Relaxed structures: HfZrNiP

In HfZrNiP, every Ni atom was replaced by Co, Cu, Pd or Pt. Each began in the structure of HfZrNiP, and the atoms and the lattice relaxed within its symmetry.

HfZrNiP (P21/m), relaxed in PW91 (SIESTA):
{"group": "P2_1/m", "cell": {"a": 5.241, "b": 3.619, "c": 7.448, "beta": 110.13}, "sites": [["Hf", "2e", 0.2854, 0.25, 0.0775], ["Ni", "2e", 0.3564, 0.25, 0.7136], ["P", "2e", 0.1383, 0.75, 0.7921], ["Zr", "2e", 0.2214, 0.75, 0.4309]]}

HfZrCoP (P21/m), relaxed in PW91 (SIESTA):
{"group": "P2_1/m", "cell": {"a": 5.235, "b": 3.622, "c": 7.399, "beta": 109.74}, "sites": [["Co", "2e", 0.3577, 0.25, 0.7113], ["Hf", "2e", 0.2959, 0.25, 0.0816], ["P", "2e", 0.138, 0.75, 0.7921], ["Zr", "2e", 0.2259, 0.75, 0.4354]]}

HfZrCuP (P21/m), relaxed in PW91 (SIESTA):
{"group": "P2_1/m", "cell": {"a": 5.281, "b": 3.644, "c": 7.522, "beta": 110.26}, "sites": [["Cu", "2e", 0.3679, 0.25, 0.7165], ["Hf", "2e", 0.2757, 0.25, 0.0713], ["P", "2e", 0.1347, 0.75, 0.7929], ["Zr", "2e", 0.2145, 0.75, 0.4243]]}

HfZrPdP (P21/m), relaxed in PW91 (SIESTA):
{"group": "P2_1/m", "cell": {"a": 5.453, "b": 3.712, "c": 7.65, "beta": 110.53}, "sites": [["Hf", "2e", 0.2717, 0.25, 0.0681], ["P", "2e", 0.1168, 0.75, 0.7988], ["Pd", "2e", 0.3648, 0.25, 0.71], ["Zr", "2e", 0.2129, 0.75, 0.4167]]}

HfZrPtP (P21/m), relaxed in PW91 (SIESTA):
{"group": "P2_1/m", "cell": {"a": 5.425, "b": 3.723, "c": 7.697, "beta": 109.87}, "sites": [["Hf", "2e", 0.2762, 0.25, 0.0669], ["P", "2e", 0.1139, 0.75, 0.8003], ["Pt", "2e", 0.3677, 0.25, 0.707], ["Zr", "2e", 0.2161, 0.75, 0.4178]]}

HfZrPtP (P21/m), held on the lattice of HfZrNiP, relaxed in PBE (VASP):
{"group": "P2_1/m", "cell": {"a": 5.238, "b": 3.617, "c": 7.441, "beta": 110.22}, "sites": [["Hf", "2e", 0.2721, 0.25, 0.0677], ["P", "2e", 0.1202, 0.75, 0.7983], ["Pt", "2e", 0.3662, 0.25, 0.7084], ["Zr", "2e", 0.2148, 0.75, 0.4167]]}

HfZrPtP (P21/m), held on the lattice of HfZrNiP, relaxed in PW91 (SIESTA):
{"group": "P2_1/m", "cell": {"a": 5.241, "b": 3.619, "c": 7.448, "beta": 110.13}, "sites": [["Hf", "2e", 0.2732, 0.25, 0.0674], ["P", "2e", 0.1174, 0.75, 0.7996], ["Pt", "2e", 0.3669, 0.25, 0.707], ["Zr", "2e", 0.2146, 0.75, 0.417]]}
